La2Cu3Si (P63/mmc)

The starting structure is a calculated one from the Alexandria database (agm002319686).

Method
Structure relaxed by r2SCAN in our DFT code. Also run on that structure: the hybrid HSE06 (our DFT code). Relaxed separately: PBEsol (our DFT code) and the machine-learned potential PET-MAD-S 1.6.

Computing times, on virtual CPUs of a shared AMD EPYC server
Method | k-points | One run
r2SCAN (our DFT code) | 7×7×4 | 56 s on 1 CPU
r2SCAN (VASP) | 7×7×4 | not given
PBEsol (our DFT code) | 7×7×4 | 34 s on 1 CPU
r2SCAN+rVV10 (our DFT code) | 7×7×4 | 38 s on 1 CPU
HSE06 (our DFT code) | 7×7×4 | 1.8 min on 8 CPUs
PET-MAD-S 1.6 | n/a | under 1 s on 1 CPU
One run is the wall time to compute the 12-atom cell from scratch, at fixed geometry with those k-points, plus any analysis of its bands, orbitals and charges, which differs between methods.

HSE06 tends to make a metal's bands too wide and its moments too large, so a GGA is often nearer to measurement. The density of states is a broadened average over interpolated bands, and can be 20% or more from the value at the Fermi level itself.

Structure
The crystal is hexagonal (P63/mmc). Its primitive cell in fractional coordinates:
a, b, c = 5.569, 5.569, 8.233 Å; α, β, γ = 90°, 90°, 120°
Si 0 0 0
Si 0 0 0.5
Cu 0.8438 0.6877 0.25
Cu 0.1562 0.3123 0.75
Cu 0.1562 0.8438 0.75
Cu 0.8438 0.1562 0.25
Cu 0.3123 0.1562 0.25
Cu 0.6877 0.8438 0.75
La 0.3333 0.6667 0.0512
La 0.6667 0.3333 0.9488
La 0.6667 0.3333 0.5512
La 0.3333 0.6667 0.4488

Stability
At 0 K, PBEsol finds no imaginary vibration at the zone centre.

Properties
Formation energy (eV/atom): r2SCAN gives −0.328, PBEsol gives −0.344, PET-MAD-S 1.6 gives −0.350
Volume per atom (Å³): r2SCAN gives 18.43, PBEsol gives 17.70, PET-MAD-S 1.6 gives 18.14
Bulk modulus (GPa): PBEsol gives 91, PET-MAD-S 1.6 gives 76
Density of states within 0.4 eV of E_F (states/eV per atom): r2SCAN gives 0.40, HSE06 gives 0.34, PBEsol gives 0.43
Shear modulus (GPa): PBEsol gives 48, PET-MAD-S 1.6 gives 32
Debye temperature from elasticity (K): PBEsol gives 317, PET-MAD-S 1.6 gives 261

It has no band gap in r2SCAN. It has none in HSE06 either.